Relaxed structures: Ta3Nb3As2P4

Biaxial strain was applied to Ta3Nb3As2P4 in the (001) plane. Positive strain is tensile. Indices refer to the conventional cell of the ordered crystal (Cm). The atoms and the rest of the lattice relaxed, so that the only stress is the imposed one.

Ta3Nb3As2P4 (Cm), -1% biaxial strain in the (001) plane, relaxed in PBE (VASP):
{"group": "Cm", "cell": {"a": 11.902, "b": 3.33, "c": 10.296, "beta": 106.37}, "sites": [["As", "2a", 0.1673, 0.5, 0.7234], ["As", "2a", 0.169, 0.5, 0.3877], ["Nb", "2a", 0.252, 0, 0.243], ["Nb", "2a", 0.2549, 0, 0.5849], ["Nb", "2a", 0.4982, 0, 0.1637], ["P", "2a", 0.1651, 0.5, 0.0549], ["P", "2a", 0.4162, 0.5, 0.974], ["P", "2a", 0.4184, 0.5, 0.3043], ["P", "2a", 0.4197, 0.5, 0.6416], ["Ta", "2a", 0.2503, 0, 0.9228], ["Ta", "2a", 0.4958, 0, 0.4977], ["Ta", "2a", 0.4972, 0, 0.8367]]}

Ta3Nb3As2P4 (Cm), -2% biaxial strain in the (001) plane, relaxed in PBE (VASP):
{"group": "Cm", "cell": {"a": 11.782, "b": 3.296, "c": 10.384, "beta": 106.28}, "sites": [["As", "2a", 0.1673, 0.5, 0.7233], ["As", "2a", 0.1691, 0.5, 0.3872], ["Nb", "2a", 0.2515, 0, 0.242], ["Nb", "2a", 0.2541, 0, 0.5839], ["Nb", "2a", 0.4983, 0, 0.164], ["P", "2a", 0.165, 0.5, 0.0547], ["P", "2a", 0.4168, 0.5, 0.9749], ["P", "2a", 0.4191, 0.5, 0.3051], ["P", "2a", 0.4202, 0.5, 0.6425], ["Ta", "2a", 0.2497, 0, 0.9221], ["Ta", "2a", 0.496, 0, 0.4981], ["Ta", "2a", 0.4971, 0, 0.837]]}

Ta3Nb3As2P4 (Cm), -3% biaxial strain in the (001) plane, relaxed in PBE (VASP):
{"group": "Cm", "cell": {"a": 11.661, "b": 3.262, "c": 10.475, "beta": 106.2}, "sites": [["As", "2a", 0.1674, 0.5, 0.7232], ["As", "2a", 0.1692, 0.5, 0.3868], ["Nb", "2a", 0.251, 0, 0.2409], ["Nb", "2a", 0.2534, 0, 0.583], ["Nb", "2a", 0.4984, 0, 0.1642], ["P", "2a", 0.1648, 0.5, 0.0544], ["P", "2a", 0.4174, 0.5, 0.9758], ["P", "2a", 0.4199, 0.5, 0.306], ["P", "2a", 0.4207, 0.5, 0.6433], ["Ta", "2a", 0.249, 0, 0.9214], ["Ta", "2a", 0.4962, 0, 0.4985], ["Ta", "2a", 0.4969, 0, 0.8372]]}

Ta3Nb3As2P4 (Cm), -3% biaxial strain in the (001) plane, other dimensions held, relaxed in PBE (VASP):
{"group": "Cm", "cell": {"a": 11.661, "b": 3.262, "c": 10.184, "beta": 105.99}, "sites": [["As", "2a", 0.1673, 0.5, 0.7229], ["As", "2a", 0.1692, 0.5, 0.3871], ["Nb", "2a", 0.2516, 0, 0.2418], ["Nb", "2a", 0.2544, 0, 0.5836], ["Nb", "2a", 0.4983, 0, 0.1643], ["P", "2a", 0.1648, 0.5, 0.0547], ["P", "2a", 0.4166, 0.5, 0.9754], ["P", "2a", 0.4189, 0.5, 0.3053], ["P", "2a", 0.4201, 0.5, 0.6428], ["Ta", "2a", 0.2498, 0, 0.9217], ["Ta", "2a", 0.496, 0, 0.4981], ["Ta", "2a", 0.497, 0, 0.8369]]}
